Relaxed structures: GaPN2O

Films of GaPN2O with (010) faces were cut to different thicknesses. Each has the bulk's composition, and bare surfaces. Indices refer to the conventional cell of the ordered crystal (Cm). The in-plane lattice was held at the bulk's, and all atoms relaxed.

The (010) surface of GaPN2O (Cm), 8.8 Å film, relaxed in PBEsol (Quantum ESPRESSO):
20
Lattice="5.0447 -0.0007 0 -0.1211 5.3442 0 0 0 21.5299" pbc="T T F"
N 4.323 2.452 6.212
Ga 0.89 2.286 7.042
N 1.972 3.764 6.984
P 3.394 3.225 7.156
O 1.276 1.046 8.26
O 4.112 3.584 8.615
Ga 1.207 1.657 9.935
P 3.609 3.398 10.146
N 2.046 3.328 10.265
N 4.384 1.977 10.563
N 4.323 4.649 10.967
N 2.106 0.656 11.265
P 3.67 0.726 11.384
Ga 1.146 4.329 11.594
O 4.173 0.911 12.915
O 1.216 3.718 13.27
P 3.455 0.553 14.374
N 2.032 1.092 14.545
Ga 0.83 4.958 14.488
N 4.263 5.124 15.318

The (010) surface of GaPN2O (Cm), 13.2 Å film, relaxed in PBEsol (Quantum ESPRESSO):
30
Lattice="5.0447 -0.0007 0 -0.1211 5.3442 0 0 0 25.9264" pbc="T T F"
N 4.367 2.46 6.203
N 2.006 3.76 6.959
Ga 0.922 2.287 7.06
P 3.433 3.238 7.138
O 1.222 1.057 8.313
O 4.147 3.607 8.602
Ga 1.159 1.744 9.962
N 2.005 3.431 10.138
P 3.569 3.476 10.114
N 4.33 2.066 10.606
N 4.258 4.749 10.928
N 2.054 0.758 11.315
P 3.621 0.808 11.42
Ga 1.088 4.42 11.462
O 4.131 0.941 12.963
O 1.151 3.487 12.963
P 3.621 0.808 14.506
Ga 1.088 4.42 14.464
N 2.054 0.758 14.611
N 4.258 4.749 14.998
N 4.33 2.066 15.321
N 2.005 3.431 15.789
P 3.569 3.476 15.813
Ga 1.159 1.744 15.964
O 4.147 3.607 17.325
O 1.222 1.057 17.614
P 3.433 3.238 18.789
Ga 0.922 2.287 18.867
N 2.006 3.76 18.967
N 4.367 2.46 19.723

The (010) surface of GaPN2O (Cm), 17.6 Å film, relaxed in PBEsol (Quantum ESPRESSO):
40
Lattice="5.0447 -0.0007 0 -0.1211 5.3442 0 0 0 30.323" pbc="T T F"
N 4.369 2.471 6.209
N 2.008 3.773 6.967
Ga 0.925 2.299 7.063
P 3.435 3.249 7.144
O 1.239 1.072 8.315
O 4.15 3.62 8.606
Ga 1.176 1.75 9.967
P 3.585 3.486 10.122
N 2.021 3.435 10.166
N 4.348 2.075 10.606
N 4.278 4.76 10.929
N 2.073 0.762 11.316
P 3.64 0.816 11.419
Ga 1.103 4.426 11.488
O 4.156 0.95 12.962
O 1.1 3.517 13.006
N 2.01 0.825 14.5
P 3.576 0.854 14.483
Ga 1.036 4.488 14.487
N 4.199 4.805 15.031
N 4.26 2.133 15.292
Ga 1.097 1.816 15.836
N 1.949 3.497 15.823
P 3.515 3.526 15.84
O 1.161 0.844 17.317
O 4.096 3.622 17.361
Ga 1.164 1.754 18.835
P 3.579 3.488 18.904
N 2.013 3.434 19.007
N 4.338 2.088 19.394
N 4.287 4.747 19.717
N 2.082 0.763 20.157
P 3.646 0.814 20.201
Ga 1.115 4.422 20.356
O 4.211 0.948 21.717
O 1.178 3.744 22.008
P 3.496 0.577 23.179
Ga 0.864 4.971 23.26
N 2.069 1.101 23.356
N 4.308 5.143 24.114
